Relaxed structures: TaRh2

In TaRh2, a fraction x of the Rh atoms was replaced by Au. Every composition used one cell of 12 atoms with 8 of these sites, and the atoms and the lattice relaxed.

TaRh2 (P21/m), relaxed in r2SCAN (our DFT code):
{"group": "P2_1/m", "cell": {"a": 3.803, "b": 3.928, "c": 6.31, "beta": 107.47}, "sites": [["Rh", "2e", 0.2506, 0.25, 0.501], ["Rh", "2e", 0.4188, 0.75, 0.839], ["Ta", "2e", 0.0985, 0.75, 0.1956]]}

TaRh2 (P21/m), relaxed in PBEsol (our DFT code):
{"group": "P2_1/m", "cell": {"a": 3.803, "b": 3.895, "c": 6.27, "beta": 107.6}, "sites": [["Rh", "2e", 0.2497, 0.25, 0.4992], ["Rh", "2e", 0.4183, 0.75, 0.8377], ["Ta", "2e", 0.0975, 0.75, 0.1939]]}

TaRh2 (P21/m), relaxed in LDA (VASP):
{"group": "P2_1/m", "cell": {"a": 3.788, "b": 3.869, "c": 6.235, "beta": 107.63}, "sites": [["Rh", "2e", 0.2494, 0.25, 0.4986], ["Rh", "2e", 0.4183, 0.75, 0.8375], ["Ta", "2e", 0.0972, 0.75, 0.1936]]}

TaRh2 (P21/m), relaxed in r2SCAN+D3(BJ)-ATM (our DFT code):
{"group": "P2_1/m", "cell": {"a": 3.795, "b": 3.921, "c": 6.296, "beta": 107.49}, "sites": [["Rh", "2e", 0.2506, 0.25, 0.5012], ["Rh", "2e", 0.419, 0.75, 0.8388], ["Ta", "2e", 0.098, 0.75, 0.1953]]}

Ta2Rh3Au (Pm), relaxed in r2SCAN (our DFT code):
{"group": "Pm", "cell": {"a": 3.867, "b": 4.037, "c": 6.293, "beta": 107.86}, "sites": [["Au", "1a", 0.4234, 0, 0.8476], ["Rh", "1a", 0.7478, 0, 0.496], ["Rh", "1b", 0.2476, 0.5, 0.4951], ["Rh", "1b", 0.5789, 0.5, 0.1563], ["Ta", "1a", 0.1037, 0, 0.207], ["Ta", "1b", 0.8986, 0.5, 0.7979]]}

Ta2Rh3Au (Pm), relaxed in PBEsol (our DFT code):
{"group": "Pm", "cell": {"a": 3.874, "b": 3.994, "c": 6.246, "beta": 108.06}, "sites": [["Au", "1a", 0.4228, 0, 0.8458], ["Rh", "1a", 0.7481, 0, 0.4962], ["Rh", "1b", 0.2474, 0.5, 0.4949], ["Rh", "1b", 0.5795, 0.5, 0.1585], ["Ta", "1a", 0.1021, 0, 0.204], ["Ta", "1b", 0.9001, 0.5, 0.8006]]}

Ta2Rh3Au (Pm), relaxed in r2SCAN+D3(BJ)-ATM (our DFT code):
{"group": "Pm", "cell": {"a": 3.864, "b": 4.024, "c": 6.278, "beta": 107.91}, "sites": [["Au", "1a", 0.4234, 0, 0.8473], ["Rh", "1a", 0.748, 0, 0.4961], ["Rh", "1b", 0.2475, 0.5, 0.4951], ["Rh", "1b", 0.5787, 0.5, 0.1566], ["Ta", "1a", 0.1033, 0, 0.2064], ["Ta", "1b", 0.8991, 0.5, 0.7986]]}

Ta2Rh3Au (Pm), relaxed in HSE06 (our DFT code):
{"group": "Pm", "cell": {"a": 3.832, "b": 4.044, "c": 6.299, "beta": 107.68}, "sites": [["Au", "1a", 0.4241, 0, 0.8495], ["Rh", "1a", 0.7482, 0, 0.4968], ["Rh", "1b", 0.2474, 0.5, 0.4947], ["Rh", "1b", 0.5786, 0.5, 0.1548], ["Ta", "1a", 0.1054, 0, 0.2109], ["Ta", "1b", 0.8963, 0.5, 0.7932]]}

Ta4Rh3Au5 (Cm), relaxed in PBEsol (our DFT code):
{"group": "Cm", "cell": {"a": 7.7, "b": 8.135, "c": 6.469, "beta": 107.28}, "sites": [["Au", "2a", 0.0034, 0, 0.5019], ["Au", "2a", 0.3369, 0.5, 0.8477], ["Au", "2a", 0.4992, 0, 0.5083], ["Au", "4b", 0.4122, 0.2513, 0.1479], ["Rh", "2a", 0.3392, 0, 0.8615], ["Rh", "4b", 0.2515, 0.2496, 0.5049], ["Ta", "2a", 0.1641, 0.5, 0.1814], ["Ta", "2a", 0.1766, 0, 0.1806], ["Ta", "4b", 0.0767, 0.2492, 0.8066]]}

Ta4Rh3Au5 (Cm), relaxed in LDA (VASP):
{"group": "Cm", "cell": {"a": 7.677, "b": 8.066, "c": 6.434, "beta": 107.31}, "sites": [["Au", "2a", 0.0032, 0, 0.5016], ["Au", "2a", 0.3368, 0.5, 0.8474], ["Au", "2a", 0.4991, 0, 0.5077], ["Au", "4b", 0.4122, 0.2509, 0.1483], ["Rh", "2a", 0.3391, 0, 0.8604], ["Rh", "4b", 0.2514, 0.2494, 0.5049], ["Ta", "2a", 0.1645, 0.5, 0.1818], ["Ta", "2a", 0.1763, 0, 0.1808], ["Ta", "4b", 0.0768, 0.2492, 0.807]]}

Ta4Rh3Au5 (Cm), relaxed in r2SCAN-L (VASP):
{"group": "Cm", "cell": {"a": 7.752, "b": 8.299, "c": 6.535, "beta": 107.2}, "sites": [["Au", "2a", 0.0038, 0, 0.5009], ["Au", "2a", 0.3365, 0.5, 0.8474], ["Au", "2a", 0.4983, 0, 0.5085], ["Au", "4b", 0.4121, 0.2529, 0.1479], ["Rh", "2a", 0.3412, 0, 0.8669], ["Rh", "4b", 0.2518, 0.2499, 0.5067], ["Ta", "2a", 0.1616, 0.5, 0.1785], ["Ta", "2a", 0.1775, 0, 0.177], ["Ta", "4b", 0.0766, 0.2486, 0.8058]]}

Ta4Rh3Au5 (Cm), relaxed in r2SCAN+D3(BJ)-ATM (our DFT code):
{"group": "Cm", "cell": {"a": 7.669, "b": 8.224, "c": 6.5, "beta": 107.12}, "sites": [["Au", "2a", 0.0036, 0, 0.5018], ["Au", "2a", 0.3369, 0.5, 0.8485], ["Au", "2a", 0.4992, 0, 0.5095], ["Au", "4b", 0.4117, 0.2525, 0.1464], ["Rh", "2a", 0.3404, 0, 0.8657], ["Rh", "4b", 0.2517, 0.2499, 0.5057], ["Ta", "2a", 0.1625, 0.5, 0.1807], ["Ta", "2a", 0.1778, 0, 0.1803], ["Ta", "4b", 0.0764, 0.2486, 0.8047]]}

Ta4Rh3Au5 (Cm), relaxed in HSE06 (our DFT code):
{"group": "Cm", "cell": {"a": 7.597, "b": 8.3, "c": 6.515, "beta": 106.89}, "sites": [["Au", "2a", 0.0051, 0, 0.5029], ["Au", "2a", 0.3361, 0.5, 0.8489], ["Au", "2a", 0.498, 0, 0.5116], ["Au", "4b", 0.4116, 0.2545, 0.1451], ["Rh", "2a", 0.343, 0, 0.8726], ["Rh", "4b", 0.2515, 0.251, 0.5056], ["Ta", "2a", 0.1609, 0.5, 0.1812], ["Ta", "2a", 0.1793, 0, 0.1786], ["Ta", "4b", 0.0757, 0.248, 0.8015]]}

Ta2RhAu3 (Pm), relaxed in r2SCAN (our DFT code):
{"group": "Pm", "cell": {"a": 3.972, "b": 4.049, "c": 6.516, "beta": 107.73}, "sites": [["Au", "1a", 0.2503, 0, 0.5004], ["Au", "1a", 0.5761, 0, 0.1525], ["Au", "1b", 0.424, 0.5, 0.8477], ["Rh", "1b", 0.7479, 0.5, 0.4952], ["Ta", "1a", 0.9081, 0, 0.8164], ["Ta", "1b", 0.0937, 0.5, 0.1879]]}

Ta2RhAu3 (Pm), relaxed in PBEsol (our DFT code):
{"group": "Pm", "cell": {"a": 3.942, "b": 4.033, "c": 6.476, "beta": 107.71}, "sites": [["Au", "1a", 0.2499, 0, 0.4997], ["Au", "1a", 0.5765, 0, 0.1532], ["Au", "1b", 0.4237, 0.5, 0.8472], ["Rh", "1b", 0.7483, 0.5, 0.4963], ["Ta", "1a", 0.9078, 0, 0.8157], ["Ta", "1b", 0.0939, 0.5, 0.188]]}

Ta2RhAu3 (Pm), relaxed in r2SCAN+D3(BJ)-ATM (our DFT code):
{"group": "Pm", "cell": {"a": 3.961, "b": 4.039, "c": 6.508, "beta": 107.7}, "sites": [["Au", "1a", 0.2503, 0, 0.5004], ["Au", "1a", 0.5762, 0, 0.1528], ["Au", "1b", 0.4237, 0.5, 0.8475], ["Rh", "1b", 0.748, 0.5, 0.4952], ["Ta", "1a", 0.9081, 0, 0.8162], ["Ta", "1b", 0.0936, 0.5, 0.1879]]}

Ta2RhAu3 (Pm), relaxed in HSE06 (our DFT code):
{"group": "Pm", "cell": {"a": 3.955, "b": 4.05, "c": 6.515, "beta": 107.65}, "sites": [["Au", "1a", 0.2501, 0, 0.4999], ["Au", "1a", 0.5752, 0, 0.1514], ["Au", "1b", 0.4249, 0.5, 0.8486], ["Rh", "1b", 0.7482, 0.5, 0.4953], ["Ta", "1a", 0.9074, 0, 0.8154], ["Ta", "1b", 0.0943, 0.5, 0.1894]]}

TaAu2 (P21/m), relaxed in r2SCAN (our DFT code):
{"group": "P2_1/m", "cell": {"a": 4.206, "b": 4.084, "c": 6.413, "beta": 109.14}, "sites": [["Au", "2e", 0.2519, 0.75, 0.5035], ["Au", "2e", 0.4214, 0.25, 0.8431], ["Ta", "2e", 0.0834, 0.25, 0.1673]]}

TaAu2 (P21/m), relaxed in PBEsol (our DFT code):
{"group": "P2_1/m", "cell": {"a": 4.163, "b": 4.062, "c": 6.376, "beta": 109.05}, "sites": [["Au", "2e", 0.2514, 0.75, 0.5028], ["Au", "2e", 0.4216, 0.25, 0.8432], ["Ta", "2e", 0.0842, 0.25, 0.1689]]}

TaAu2 (P21/m), relaxed in r2SCAN+D3(BJ)-ATM (our DFT code):
{"group": "P2_1/m", "cell": {"a": 4.198, "b": 4.069, "c": 6.401, "beta": 109.14}, "sites": [["Au", "2e", 0.2516, 0.75, 0.5034], ["Au", "2e", 0.4217, 0.25, 0.843], ["Ta", "2e", 0.0836, 0.25, 0.1675]]}

TaAu2 (P21/m), relaxed in HSE06 (our DFT code):
{"group": "P2_1/m", "cell": {"a": 4.217, "b": 4.071, "c": 6.41, "beta": 109.2}, "sites": [["Au", "2e", 0.2507, 0.25, 0.5021], ["Au", "2e", 0.4216, 0.75, 0.8422], ["Ta", "2e", 0.0835, 0.75, 0.1662]]}
